Relaxed structures: In2AlPAs2

Hydrostatic pressure was applied to In2AlPAs2. The atoms and the lattice relaxed at each pressure.

In2AlPAs2 (P3m1), relaxed in HSE06 (VASP):
{"group": "P3m1", "cell": {"a": 4.162, "c": 20.461}, "sites": [["Al", "1a", 0, 0, 0.3732], ["Al", "1a", 0, 0, 0.8739], ["As", "1a", 0, 0, 0.4929], ["As", "1a", 0, 0, 0.9934], ["As", "1b", "1/3", "2/3", 0.6685], ["As", "1c", "2/3", "1/3", 0.3368], ["In", "1b", "1/3", "2/3", 0.0408], ["In", "1b", "1/3", "2/3", 0.5403], ["In", "1c", "2/3", "1/3", 0.2073], ["In", "1c", "2/3", "1/3", 0.7161], ["P", "1b", "1/3", "2/3", 0.1652], ["P", "1c", "2/3", "1/3", 0.8415]]}

In2AlPAs2 (P3m1), relaxed in PBEsol (VASP):
{"group": "P3m1", "cell": {"a": 4.156, "c": 20.405}, "sites": [["Al", "1a", 0, 0, 0.3729], ["Al", "1a", 0, 0, 0.8735], ["As", "1a", 0, 0, 0.4929], ["As", "1a", 0, 0, 0.9934], ["As", "1b", "1/3", "2/3", 0.6687], ["As", "1c", "2/3", "1/3", 0.3366], ["In", "1b", "1/3", "2/3", 0.0409], ["In", "1b", "1/3", "2/3", 0.5405], ["In", "1c", "2/3", "1/3", 0.2071], ["In", "1c", "2/3", "1/3", 0.7165], ["P", "1b", "1/3", "2/3", 0.1652], ["P", "1c", "2/3", "1/3", 0.8418]]}

In2AlPAs2 (P3m1), relaxed in MS1 (VASP):
{"group": "P3m1", "cell": {"a": 4.177, "c": 20.532}, "sites": [["Al", "1a", 0, 0, 0.3733], ["Al", "1a", 0, 0, 0.8738], ["As", "1a", 0, 0, 0.493], ["As", "1a", 0, 0, 0.9935], ["As", "1b", "1/3", "2/3", 0.6683], ["As", "1c", "2/3", "1/3", 0.337], ["In", "1b", "1/3", "2/3", 0.0408], ["In", "1b", "1/3", "2/3", 0.5402], ["In", "1c", "2/3", "1/3", 0.2076], ["In", "1c", "2/3", "1/3", 0.7158], ["P", "1b", "1/3", "2/3", 0.1653], ["P", "1c", "2/3", "1/3", 0.8415]]}

In2AlPAs2 (P3m1), relaxed in SCAN (VASP):
{"group": "P3m1", "cell": {"a": 4.155, "c": 20.384}, "sites": [["Al", "1a", 0, 0, 0.373], ["Al", "1a", 0, 0, 0.8737], ["As", "1a", 0, 0, 0.4929], ["As", "1a", 0, 0, 0.9934], ["As", "1b", "1/3", "2/3", 0.6686], ["As", "1c", "2/3", "1/3", 0.3368], ["In", "1b", "1/3", "2/3", 0.0406], ["In", "1b", "1/3", "2/3", 0.5403], ["In", "1c", "2/3", "1/3", 0.2072], ["In", "1c", "2/3", "1/3", 0.7162], ["P", "1b", "1/3", "2/3", 0.1652], ["P", "1c", "2/3", "1/3", 0.842]]}

In2AlPAs2 (P3m1), at 1.5 GPa, relaxed in HSE06 (VASP):
{"group": "P3m1", "cell": {"a": 4.132, "c": 20.32}, "sites": [["Al", "1a", 0, 0, 0.3731], ["Al", "1a", 0, 0, 0.8737], ["As", "1a", 0, 0, 0.4927], ["As", "1a", 0, 0, 0.9933], ["As", "1b", "1/3", "2/3", 0.6685], ["As", "1c", "2/3", "1/3", 0.3368], ["In", "1b", "1/3", "2/3", 0.0409], ["In", "1b", "1/3", "2/3", 0.5403], ["In", "1c", "2/3", "1/3", 0.2074], ["In", "1c", "2/3", "1/3", 0.7163], ["P", "1b", "1/3", "2/3", 0.1653], ["P", "1c", "2/3", "1/3", 0.8417]]}

In2AlPAs2 (P3m1), at 1.5 GPa, relaxed in PBEsol (VASP):
{"group": "P3m1", "cell": {"a": 4.125, "c": 20.259}, "sites": [["Al", "1a", 0, 0, 0.3727], ["Al", "1a", 0, 0, 0.8733], ["As", "1a", 0, 0, 0.4927], ["As", "1a", 0, 0, 0.9933], ["As", "1b", "1/3", "2/3", 0.6687], ["As", "1c", "2/3", "1/3", 0.3367], ["In", "1b", "1/3", "2/3", 0.041], ["In", "1b", "1/3", "2/3", 0.5405], ["In", "1c", "2/3", "1/3", 0.2072], ["In", "1c", "2/3", "1/3", 0.7167], ["P", "1b", "1/3", "2/3", 0.1653], ["P", "1c", "2/3", "1/3", 0.8421]]}

In2AlPAs2 (P3m1), at 1.5 GPa, relaxed in r2SCAN (VASP):
{"group": "P3m1", "cell": {"a": 4.134, "c": 20.33}, "sites": [["Al", "1a", 0, 0, 0.3729], ["Al", "1a", 0, 0, 0.8737], ["As", "1a", 0, 0, 0.4924], ["As", "1a", 0, 0, 0.9931], ["As", "1b", "1/3", "2/3", 0.6684], ["As", "1c", "2/3", "1/3", 0.337], ["In", "1b", "1/3", "2/3", 0.0409], ["In", "1b", "1/3", "2/3", 0.5403], ["In", "1c", "2/3", "1/3", 0.2075], ["In", "1c", "2/3", "1/3", 0.7164], ["P", "1b", "1/3", "2/3", 0.1653], ["P", "1c", "2/3", "1/3", 0.8419]]}

In2AlPAs2 (P3m1), at 1.5 GPa, relaxed in MS1 (VASP):
{"group": "P3m1", "cell": {"a": 4.145, "c": 20.379}, "sites": [["Al", "1a", 0, 0, 0.3731], ["Al", "1a", 0, 0, 0.8736], ["As", "1a", 0, 0, 0.4928], ["As", "1a", 0, 0, 0.9934], ["As", "1b", "1/3", "2/3", 0.6684], ["As", "1c", "2/3", "1/3", 0.3369], ["In", "1b", "1/3", "2/3", 0.0408], ["In", "1b", "1/3", "2/3", 0.5403], ["In", "1c", "2/3", "1/3", 0.2075], ["In", "1c", "2/3", "1/3", 0.7161], ["P", "1b", "1/3", "2/3", 0.1653], ["P", "1c", "2/3", "1/3", 0.8419]]}

In2AlPAs2 (P3m1), at 1.5 GPa, relaxed in SCAN (VASP):
{"group": "P3m1", "cell": {"a": 4.125, "c": 20.263}, "sites": [["Al", "1a", 0, 0, 0.3729], ["Al", "1a", 0, 0, 0.8735], ["As", "1a", 0, 0, 0.4928], ["As", "1a", 0, 0, 0.9931], ["As", "1b", "1/3", "2/3", 0.6687], ["As", "1c", "2/3", "1/3", 0.3368], ["In", "1b", "1/3", "2/3", 0.0406], ["In", "1b", "1/3", "2/3", 0.5406], ["In", "1c", "2/3", "1/3", 0.2073], ["In", "1c", "2/3", "1/3", 0.7165], ["P", "1b", "1/3", "2/3", 0.165], ["P", "1c", "2/3", "1/3", 0.8421]]}

In2AlPAs2 (P3m1), at 3 GPa, relaxed in HSE06 (VASP):
{"group": "P3m1", "cell": {"a": 4.104, "c": 20.193}, "sites": [["Al", "1a", 0, 0, 0.3729], ["Al", "1a", 0, 0, 0.8735], ["As", "1a", 0, 0, 0.4926], ["As", "1a", 0, 0, 0.9931], ["As", "1b", "1/3", "2/3", 0.6684], ["As", "1c", "2/3", "1/3", 0.3369], ["In", "1b", "1/3", "2/3", 0.0409], ["In", "1b", "1/3", "2/3", 0.5404], ["In", "1c", "2/3", "1/3", 0.2075], ["In", "1c", "2/3", "1/3", 0.7165], ["P", "1b", "1/3", "2/3", 0.1653], ["P", "1c", "2/3", "1/3", 0.8419]]}

In2AlPAs2 (P3m1), at 3 GPa, relaxed in PBEsol (VASP):
{"group": "P3m1", "cell": {"a": 4.096, "c": 20.126}, "sites": [["Al", "1a", 0, 0, 0.3725], ["Al", "1a", 0, 0, 0.8731], ["As", "1a", 0, 0, 0.4925], ["As", "1a", 0, 0, 0.9931], ["As", "1b", "1/3", "2/3", 0.6686], ["As", "1c", "2/3", "1/3", 0.3367], ["In", "1b", "1/3", "2/3", 0.0411], ["In", "1b", "1/3", "2/3", 0.5406], ["In", "1c", "2/3", "1/3", 0.2073], ["In", "1c", "2/3", "1/3", 0.7169], ["P", "1b", "1/3", "2/3", 0.1654], ["P", "1c", "2/3", "1/3", 0.8423]]}

In2AlPAs2 (P3m1), at 3 GPa, relaxed in MS1 (VASP):
{"group": "P3m1", "cell": {"a": 4.118, "c": 20.252}, "sites": [["Al", "1a", 0, 0, 0.3729], ["Al", "1a", 0, 0, 0.8735], ["As", "1a", 0, 0, 0.4927], ["As", "1a", 0, 0, 0.9932], ["As", "1b", "1/3", "2/3", 0.6684], ["As", "1c", "2/3", "1/3", 0.337], ["In", "1b", "1/3", "2/3", 0.0407], ["In", "1b", "1/3", "2/3", 0.5404], ["In", "1c", "2/3", "1/3", 0.2075], ["In", "1c", "2/3", "1/3", 0.7163], ["P", "1b", "1/3", "2/3", 0.1652], ["P", "1c", "2/3", "1/3", 0.8421]]}

In2AlPAs2 (P3m1), at 3 GPa, relaxed in SCAN (VASP):
{"group": "P3m1", "cell": {"a": 4.099, "c": 20.146}, "sites": [["Al", "1a", 0, 0, 0.3728], ["Al", "1a", 0, 0, 0.8733], ["As", "1a", 0, 0, 0.4926], ["As", "1a", 0, 0, 0.993], ["As", "1b", "1/3", "2/3", 0.6686], ["As", "1c", "2/3", "1/3", 0.3369], ["In", "1b", "1/3", "2/3", 0.0407], ["In", "1b", "1/3", "2/3", 0.5406], ["In", "1c", "2/3", "1/3", 0.2074], ["In", "1c", "2/3", "1/3", 0.7166], ["P", "1b", "1/3", "2/3", 0.1651], ["P", "1c", "2/3", "1/3", 0.8423]]}

In2AlPAs2 (P3m1), at 6 GPa, relaxed in HSE06 (VASP):
{"group": "P3m1", "cell": {"a": 4.056, "c": 19.971}, "sites": [["Al", "1a", 0, 0, 0.3726], ["Al", "1a", 0, 0, 0.8732], ["As", "1a", 0, 0, 0.4922], ["As", "1a", 0, 0, 0.9928], ["As", "1b", "1/3", "2/3", 0.6684], ["As", "1c", "2/3", "1/3", 0.337], ["In", "1b", "1/3", "2/3", 0.0411], ["In", "1b", "1/3", "2/3", 0.5405], ["In", "1c", "2/3", "1/3", 0.2077], ["In", "1c", "2/3", "1/3", 0.7169], ["P", "1b", "1/3", "2/3", 0.1654], ["P", "1c", "2/3", "1/3", 0.8423]]}

In2AlPAs2 (P3m1), at 6 GPa, relaxed in PBEsol (VASP):
{"group": "P3m1", "cell": {"a": 4.047, "c": 19.894}, "sites": [["Al", "1a", 0, 0, 0.3721], ["Al", "1a", 0, 0, 0.8727], ["As", "1a", 0, 0, 0.4922], ["As", "1a", 0, 0, 0.9927], ["As", "1b", "1/3", "2/3", 0.6686], ["As", "1c", "2/3", "1/3", 0.3369], ["In", "1b", "1/3", "2/3", 0.0412], ["In", "1b", "1/3", "2/3", 0.5406], ["In", "1c", "2/3", "1/3", 0.2074], ["In", "1c", "2/3", "1/3", 0.7173], ["P", "1b", "1/3", "2/3", 0.1654], ["P", "1c", "2/3", "1/3", 0.8428]]}

In2AlPAs2 (P3m1), at 6 GPa, relaxed in r2SCAN (VASP):
{"group": "P3m1", "cell": {"a": 4.057, "c": 19.981}, "sites": [["Al", "1a", 0, 0, 0.3725], ["Al", "1a", 0, 0, 0.8732], ["As", "1a", 0, 0, 0.492], ["As", "1a", 0, 0, 0.9927], ["As", "1b", "1/3", "2/3", 0.6683], ["As", "1c", "2/3", "1/3", 0.3372], ["In", "1b", "1/3", "2/3", 0.0411], ["In", "1b", "1/3", "2/3", 0.5405], ["In", "1c", "2/3", "1/3", 0.2078], ["In", "1c", "2/3", "1/3", 0.717], ["P", "1b", "1/3", "2/3", 0.1654], ["P", "1c", "2/3", "1/3", 0.8424]]}

In2AlPAs2 (P3m1), at 6 GPa, relaxed in MS1 (VASP):
{"group": "P3m1", "cell": {"a": 4.068, "c": 20.028}, "sites": [["Al", "1a", 0, 0, 0.3726], ["Al", "1a", 0, 0, 0.8732], ["As", "1a", 0, 0, 0.4924], ["As", "1a", 0, 0, 0.9929], ["As", "1b", "1/3", "2/3", 0.6683], ["As", "1c", "2/3", "1/3", 0.3371], ["In", "1b", "1/3", "2/3", 0.0409], ["In", "1b", "1/3", "2/3", 0.5405], ["In", "1c", "2/3", "1/3", 0.2077], ["In", "1c", "2/3", "1/3", 0.7167], ["P", "1b", "1/3", "2/3", 0.1653], ["P", "1c", "2/3", "1/3", 0.8424]]}

In2AlPAs2 (P3m1), at 6 GPa, relaxed in SCAN (VASP):
{"group": "P3m1", "cell": {"a": 4.051, "c": 19.905}, "sites": [["Al", "1a", 0, 0, 0.3725], ["Al", "1a", 0, 0, 0.8731], ["As", "1a", 0, 0, 0.4924], ["As", "1a", 0, 0, 0.9928], ["As", "1b", "1/3", "2/3", 0.6685], ["As", "1c", "2/3", "1/3", 0.3372], ["In", "1b", "1/3", "2/3", 0.0407], ["In", "1b", "1/3", "2/3", 0.5406], ["In", "1c", "2/3", "1/3", 0.2075], ["In", "1c", "2/3", "1/3", 0.7168], ["P", "1b", "1/3", "2/3", 0.1651], ["P", "1c", "2/3", "1/3", 0.8428]]}
